Relaxed structures: Sn4GeSi3

Shear strain was applied to Sn4GeSi3 between [1-100] and [0001]. The strain is the decrease of the right angle between them, in hundredths of a radian. Only the atoms relaxed in the strained cells.

Sn4GeSi3 (R3m), relaxed in r2SCAN (our DFT code):
{"group": "R3m", "cell": {"a": 4.247, "c": 42.322}, "sites": [["Ge", "3a", 0, 0, 0.9465], ["Si", "3a", 0, 0, 0.3664], ["Si", "3a", 0, 0, 0.6291], ["Si", "3a", 0, 0, 0.6848], ["Sn", "3a", 0, 0, 0.1229], ["Sn", "3a", 0, 0, 0.1888], ["Sn", "3a", 0, 0, 0.4278], ["Sn", "3a", 0, 0, 0.8838]]}

Sn4GeSi3 (R3m), relaxed in optB86b-vdW (VASP):
{"group": "R3m", "cell": {"a": 4.256, "c": 42.73}, "sites": [["Ge", "3a", 0, 0, 0.0531], ["Si", "3a", 0, 0, 0.3152], ["Si", "3a", 0, 0, 0.3706], ["Si", "3a", 0, 0, 0.634], ["Sn", "3a", 0, 0, 0.1158], ["Sn", "3a", 0, 0, 0.5727], ["Sn", "3a", 0, 0, 0.8115], ["Sn", "3a", 0, 0, 0.8771]]}

Sn4GeSi3 (R3m), relaxed in HISS (our DFT code):
{"group": "R3m", "cell": {"a": 4.228, "c": 41.946}, "sites": [["Ge", "3a", 0, 0, 0.0542], ["Si", "3a", 0, 0, 0.3152], ["Si", "3a", 0, 0, 0.3712], ["Si", "3a", 0, 0, 0.6329], ["Sn", "3a", 0, 0, 0.1169], ["Sn", "3a", 0, 0, 0.5714], ["Sn", "3a", 0, 0, 0.8111], ["Sn", "3a", 0, 0, 0.8771]]}

Sn4GeSi3 (R3m), +2.25% shear strain between [1-100] and [0001], relaxed in r2SCAN (our DFT code):
{"group": "Cm", "cell": {"a": 7.356, "b": 4.247, "c": 14.263, "beta": 98.61}, "sites": [["Ge", "2a", 0.4494, 0.5, 0.8393], ["Si", "2a", 0.1311, 0.5, 0.8873], ["Si", "2a", 0.1828, 0.5, 0.0543], ["Si", "2a", 0.3639, 0, 0.0992], ["Sn", "2a", 0.1194, 0, 0.3687], ["Sn", "2a", 0.192, 0, 0.5663], ["Sn", "2a", 0.3844, 0.5, 0.6515], ["Sn", "2a", 0.4271, 0, 0.2835]]}

Sn4GeSi3 (R3m), +2.25% shear strain between [1-100] and [0001], relaxed in PBEsol (our DFT code):
{"group": "Cm", "cell": {"a": 7.305, "b": 4.217, "c": 14.256, "beta": 98.54}, "sites": [["Ge", "2a", 0.4503, 0.5, 0.8411], ["Si", "2a", 0.1314, 0.5, 0.8877], ["Si", "2a", 0.1827, 0.5, 0.0545], ["Si", "2a", 0.3628, 0, 0.0974], ["Sn", "2a", 0.1192, 0, 0.3688], ["Sn", "2a", 0.1922, 0, 0.5658], ["Sn", "2a", 0.3852, 0.5, 0.6533], ["Sn", "2a", 0.4263, 0, 0.2814]]}

Sn4GeSi3 (R3m), +2.25% shear strain between [1-100] and [0001], relaxed in HSE06 (our DFT code):
{"group": "Cm", "cell": {"a": 7.365, "b": 4.252, "c": 14.222, "beta": 98.65}, "sites": [["Ge", "2a", 0.4486, 0.5, 0.8382], ["Si", "2a", 0.1307, 0.5, 0.8868], ["Si", "2a", 0.1832, 0.5, 0.0545], ["Si", "2a", 0.3646, 0, 0.1005], ["Sn", "2a", 0.1196, 0, 0.3684], ["Sn", "2a", 0.1919, 0, 0.5665], ["Sn", "2a", 0.3838, 0.5, 0.65], ["Sn", "2a", 0.4276, 0, 0.285]]}

Sn4GeSi3 (R3m), +2.25% shear strain between [1-100] and [0001], relaxed in HISS (our DFT code):
{"group": "Cm", "cell": {"a": 7.325, "b": 4.229, "c": 14.141, "beta": 98.65}, "sites": [["Ge", "2a", 0.4482, 0.5, 0.8373], ["Si", "2a", 0.1305, 0.5, 0.8865], ["Si", "2a", 0.1833, 0.5, 0.0545], ["Si", "2a", 0.365, 0, 0.1013], ["Sn", "2a", 0.1198, 0, 0.3686], ["Sn", "2a", 0.1917, 0, 0.5666], ["Sn", "2a", 0.3834, 0.5, 0.6494], ["Sn", "2a", 0.4281, 0, 0.2858]]}

Sn4GeSi3 (R3m), +4.5% shear strain between [1-100] and [0001], relaxed in r2SCAN (our DFT code):
{"group": "Cm", "cell": {"a": 7.357, "b": 4.247, "c": 14.211, "beta": 97.35}, "sites": [["Ge", "2a", 0.4523, 0.5, 0.8392], ["Si", "2a", 0.1331, 0.5, 0.8872], ["Si", "2a", 0.1808, 0.5, 0.0543], ["Si", "2a", 0.3612, 0, 0.0993], ["Sn", "2a", 0.1161, 0, 0.3688], ["Sn", "2a", 0.1952, 0, 0.5661], ["Sn", "2a", 0.385, 0.5, 0.6515], ["Sn", "2a", 0.4264, 0, 0.2834]]}

Sn4GeSi3 (R3m), +4.5% shear strain between [1-100] and [0001], relaxed in PBEsol (our DFT code):
{"group": "Cm", "cell": {"a": 7.306, "b": 4.217, "c": 14.204, "beta": 97.28}, "sites": [["Ge", "2a", 0.4536, 0.5, 0.8411], ["Si", "2a", 0.1336, 0.5, 0.8877], ["Si", "2a", 0.1805, 0.5, 0.0545], ["Si", "2a", 0.3598, 0, 0.0974], ["Sn", "2a", 0.1154, 0, 0.3689], ["Sn", "2a", 0.1958, 0, 0.5657], ["Sn", "2a", 0.386, 0.5, 0.6534], ["Sn", "2a", 0.4253, 0, 0.2813]]}

Sn4GeSi3 (R3m), +4.5% shear strain between [1-100] and [0001], relaxed in HSE06 (our DFT code):
{"group": "Cm", "cell": {"a": 7.367, "b": 4.252, "c": 14.17, "beta": 97.39}, "sites": [["Ge", "2a", 0.4512, 0.5, 0.8382], ["Si", "2a", 0.1324, 0.5, 0.8868], ["Si", "2a", 0.1816, 0.5, 0.0545], ["Si", "2a", 0.3623, 0, 0.1005], ["Sn", "2a", 0.1162, 0, 0.3686], ["Sn", "2a", 0.1949, 0, 0.5664], ["Sn", "2a", 0.3844, 0.5, 0.65], ["Sn", "2a", 0.4269, 0, 0.285]]}

Sn4GeSi3 (R3m), +4.5% shear strain between [1-100] and [0001], relaxed in HISS (our DFT code):
{"group": "Cm", "cell": {"a": 7.327, "b": 4.229, "c": 14.089, "beta": 97.39}, "sites": [["Ge", "2a", 0.4504, 0.5, 0.8373], ["Si", "2a", 0.1319, 0.5, 0.8864], ["Si", "2a", 0.1819, 0.5, 0.0545], ["Si", "2a", 0.3629, 0, 0.1013], ["Sn", "2a", 0.1165, 0, 0.3688], ["Sn", "2a", 0.195, 0, 0.5665], ["Sn", "2a", 0.3843, 0.5, 0.6494], ["Sn", "2a", 0.4272, 0, 0.2858]]}

Sn4GeSi3 (R3m), +6.75% shear strain between [1-100] and [0001], relaxed in r2SCAN (our DFT code):
{"group": "Cm", "cell": {"a": 7.359, "b": 4.247, "c": 14.161, "beta": 96.09}, "sites": [["Ge", "2a", 0.4552, 0.5, 0.8392], ["Si", "2a", 0.1351, 0.5, 0.8872], ["Si", "2a", 0.179, 0.5, 0.0543], ["Si", "2a", 0.3588, 0, 0.0994], ["Sn", "2a", 0.1126, 0, 0.369], ["Sn", "2a", 0.1982, 0, 0.5659], ["Sn", "2a", 0.3854, 0.5, 0.6516], ["Sn", "2a", 0.4256, 0, 0.2834]]}

Sn4GeSi3 (R3m), +6.75% shear strain between [1-100] and [0001], relaxed in PBEsol (our DFT code):
{"group": "Cm", "cell": {"a": 7.309, "b": 4.217, "c": 14.154, "beta": 96.02}, "sites": [["Ge", "2a", 0.457, 0.5, 0.841], ["Si", "2a", 0.1359, 0.5, 0.8876], ["Si", "2a", 0.1781, 0.5, 0.0546], ["Si", "2a", 0.3566, 0, 0.0974], ["Sn", "2a", 0.1115, 0, 0.3692], ["Sn", "2a", 0.1996, 0, 0.5654], ["Sn", "2a", 0.387, 0.5, 0.6535], ["Sn", "2a", 0.4243, 0, 0.2812]]}

Sn4GeSi3 (R3m), +6.75% shear strain between [1-100] and [0001], relaxed in optB86b-vdW (VASP):
{"group": "Cm", "cell": {"a": 7.376, "b": 4.256, "c": 14.298, "beta": 96.01}, "sites": [["Ge", "2a", 0.4571, 0.5, 0.8405], ["Si", "2a", 0.1363, 0.5, 0.8882], ["Si", "2a", 0.1781, 0.5, 0.0544], ["Si", "2a", 0.357, 0, 0.098], ["Sn", "2a", 0.1115, 0, 0.3691], ["Sn", "2a", 0.1992, 0, 0.5652], ["Sn", "2a", 0.3865, 0.5, 0.6527], ["Sn", "2a", 0.4243, 0, 0.2818]]}

Sn4GeSi3 (R3m), +6.75% shear strain between [1-100] and [0001], relaxed in HSE06 (our DFT code):
{"group": "Cm", "cell": {"a": 7.369, "b": 4.252, "c": 14.12, "beta": 96.13}, "sites": [["Ge", "2a", 0.4541, 0.5, 0.8382], ["Si", "2a", 0.1343, 0.5, 0.8868], ["Si", "2a", 0.1799, 0.5, 0.0546], ["Si", "2a", 0.3599, 0, 0.1005], ["Sn", "2a", 0.1128, 0, 0.3688], ["Sn", "2a", 0.1981, 0, 0.5662], ["Sn", "2a", 0.3851, 0.5, 0.6501], ["Sn", "2a", 0.4259, 0, 0.2848]]}

Sn4GeSi3 (R3m), +6.75% shear strain between [1-100] and [0001], relaxed in HISS (our DFT code):
{"group": "Cm", "cell": {"a": 7.329, "b": 4.229, "c": 14.039, "beta": 96.13}, "sites": [["Ge", "2a", 0.4533, 0.5, 0.8372], ["Si", "2a", 0.1338, 0.5, 0.8864], ["Si", "2a", 0.1802, 0.5, 0.0545], ["Si", "2a", 0.3606, 0, 0.1014], ["Sn", "2a", 0.1137, 0, 0.3689], ["Sn", "2a", 0.1973, 0, 0.5663], ["Sn", "2a", 0.3842, 0.5, 0.6495], ["Sn", "2a", 0.4269, 0, 0.2857]]}
